Relaxed structures: ZnS

Shear strain was applied to ZnS between [11-20] and [1-100]. The strain is the decrease of the right angle between them, in hundredths of a radian. Only the atoms relaxed in the strained cells.

ZnS (R3m), relaxed in PBE (SIESTA):
{"group": "R3m", "cell": {"a": 3.872, "c": 47.492}, "sites": [["S", "3a", 0, 0, 0.0834], ["S", "3a", 0, 0, 0.2168], ["S", "3a", 0, 0, 0.4833], ["S", "3a", 0, 0, 0.6833], ["S", "3a", 0, 0, 0.95], ["Zn", "3a", 0, 0, 0.1333], ["Zn", "3a", 0, 0, 0.2667], ["Zn", "3a", 0, 0, 0.5333], ["Zn", "3a", 0, 0, 0.7333], ["Zn", "3a", 0, 0, 0]]}

ZnS (R3m), +2.25% shear strain between [11-20] and [1-100], relaxed in PBEsol (VASP):
10
Lattice="-1.8567 3.2584 -0.0001 -3.7871 -0.0424 -0.0001 1.8816 -1.0722 15.4888" pbc="T T T"
S -3.72 2.142 0.772
Zn -3.746 2.147 3.097
S -0.003 0.002 3.875
Zn -0.018 0.001 6.193
S -1.92 1.073 6.969
Zn -1.906 1.072 9.294
S -0.006 0 10.072
Zn -0.005 -0.003 12.392
S -3.747 2.141 13.166
Zn -3.739 2.142 15.485

ZnS (R3m), +2.25% shear strain between [11-20] and [1-100], relaxed in PBE (SIESTA):
10
Lattice="-1.8986 3.3315 -0.0001 -3.8722 -0.0431 -0.0001 1.9238 -1.0962 15.8242" pbc="T T T"
S -3.802 2.191 0.787
Zn -3.836 2.19 3.161
S -0.009 -0.002 3.957
Zn -0.026 0.001 6.33
S -1.969 1.097 7.12
Zn -1.941 1.097 9.495
S 0.001 0.001 10.29
Zn -0.004 0.002 12.663
S -3.83 2.194 13.451
Zn -3.821 2.191 15.822

ZnS (R3m), +4.5% shear strain between [11-20] and [1-100], relaxed in PBEsol (VASP):
10
Lattice="-1.8198 3.2371 -0.0001 -3.7871 -0.085 -0.0001 1.8693 -1.0509 15.4888" pbc="T T T"
S -3.653 2.097 0.773
Zn -3.701 2.103 3.096
S -0.004 0.002 3.875
Zn -0.039 0.005 6.193
S -1.948 1.056 6.969
Zn -1.922 1.053 9.293
S -0.014 0.001 10.072
Zn -0.007 -0.005 12.391
S -3.705 2.097 13.166
Zn -3.693 2.097 15.485

ZnS (R3m), +4.5% shear strain between [11-20] and [1-100], relaxed in PBE (SIESTA):
10
Lattice="-1.8609 3.3098 -0.0001 -3.8722 -0.0867 -0.0001 1.9112 -1.0745 15.8242" pbc="T T T"
S -3.733 2.145 0.788
Zn -3.788 2.15 3.162
S -0.007 0.002 3.957
Zn -0.047 0.004 6.329
S -1.998 1.079 7.12
Zn -1.959 1.072 9.494
S -0.009 -0.003 10.29
Zn -0.008 0.001 12.663
S -3.79 2.149 13.451
Zn -3.771 2.145 15.822

ZnS (R3m), +6.75% shear strain between [11-20] and [1-100], relaxed in PBEsol (VASP):
10
Lattice="-1.7829 3.2158 -0.0001 -3.7871 -0.1276 -0.0001 1.857 -1.0296 15.4888" pbc="T T T"
S -3.587 2.051 0.773
Zn -3.663 2.059 3.096
S -0.01 0.002 3.875
Zn -0.058 0.008 6.193
S -1.975 1.038 6.969
Zn -1.933 1.033 9.293
S -0.018 0.002 10.072
Zn -0.011 -0.005 12.391
S -3.664 2.053 13.166
Zn -3.646 2.051 15.485

ZnS (R3m), +6.75% shear strain between [11-20] and [1-100], relaxed in PBE (SIESTA):
10
Lattice="-1.8232 3.288 -0.0001 -3.8722 -0.1303 -0.0001 1.8986 -1.0527 15.8242" pbc="T T T"
S -3.67 2.1 0.789
Zn -3.745 2.109 3.163
S -0.01 0.004 3.957
Zn -0.063 0.005 6.329
S -2.022 1.059 7.12
Zn -1.97 1.051 9.494
S -0.014 -0.002 10.29
Zn -0.011 -0.002 12.662
S -3.748 2.102 13.451
Zn -3.729 2.101 15.822
